Computed properties of Na2GaAlO4 (I-4)

The starting structure is a calculated one from the Alexandria database (agm004761138).

We optimised the atoms and lattice with plane-wave HSE06 in our DFT code, keeping the symmetry. We then ran RPA@r2SCAN (VASP) on the result. For comparison we relaxed it with r2SCAN (our DFT code).

Computing times, on virtual CPUs of a shared AMD EPYC server
Method | k-points | One run
HSE06 (our DFT code) | 6×6×6 | 62 s on 2 CPUs
r2SCAN (our DFT code) | 6×6×6 | 33 s on 1 CPU
r2SCAN+D3(BJ) (VASP) | 6×6×6 | not given
mBEEF (VASP) | 6×6×6 | not given
M06 (VASP) | 4×4×4 | not given
RPA@r2SCAN (VASP) | n/a | not given
HSE06+BSE (VASP) | 6×6×6 | not given
One run is the wall time to compute the 8-atom cell from scratch, at fixed geometry with those k-points, plus any analysis of its bands, orbitals and charges, which differs between methods. The time of a method with +BSE in its name includes its semilocal bands and screening, but not the run whose gap it borrows. The RPA's time for a cell covers about twenty starts of its program, on the primitive cell and several k-meshes, which count as one run.

The RPA's numerical error is about 5 meV per atom in a crystal with a clear gap and 15 in one without, or at times three times that, so it doesn't resolve smaller differences.

The crystal is tetragonal (I-4). Its primitive cell in JSON:
{"lattice_angstrom": [[-2.5351, 2.5351, 3.9267], [2.5351, -2.5351, 3.9267], [2.5351, 2.5351, -3.9267]], "species": ["O", "O", "O", "O", "Na", "Na", "Al", "Ga"], "fractional": [[0.4647, 0.8856, 0.0936], [0.1144, 0.208, 0.5791], [0.792, 0.3711, 0.9064], [0.6289, 0.5353, 0.4209], [0.0, 0.0, 0.0], [0.25, 0.75, 0.5], [0.75, 0.25, 0.5], [0.5, 0.5, 0.0]]}

Na has 4 O at 2.33 to 2.35 Å; Al has 4 O at 1.77 Å; Ga has 4 O at 1.85 Å.

At 0 K, HSE06 finds no imaginary vibration at the zone centre.

Band gap (eV): HSE06 gives 5.24, r2SCAN gives 4.21
Formation energy (eV/atom): HSE06 gives −2.293, r2SCAN gives −2.425, RPA@r2SCAN gives −2.501
Volume per atom (Å³): HSE06 gives 12.62, r2SCAN gives 12.48
Harmonic-mean electron mass (m_e): r2SCAN gives 0.400
Harmonic-mean hole mass (m_e): r2SCAN gives 2.85

In HSE06 the gap is indirect. Excitons were added by the Bethe-Salpeter equation (HSE06+BSE, in VASP), on PBEsol bands moved rigidly to the gap of HSE06. The equation's k-mesh and limited bands can put its refractive index 5% off, or 10% near the absorption edge. HSE06's gap is often 1 to 3 eV too narrow in a wide-gap crystal, and about 1 eV in a thin film, which puts the excitons too low by as much, and an index up to 15% too high. In HSE06+BSE, the mean refractive index at 589 nm is 1.78. The cohesive energies that follow leave out zero-point motion and spin-orbit coupling. Auxiliary-field quantum Monte Carlo (AFQMC, in our DFT code with VASP) gives a cohesive energy of 4.94 ± 0.09 eV/atom at the HSE06 geometry, while PBEsol gives 5.08, r2SCAN gives 4.88, Hartree-Fock gives 3.31 and the RPA on Hartree-Fock's orbitals gives 4.61.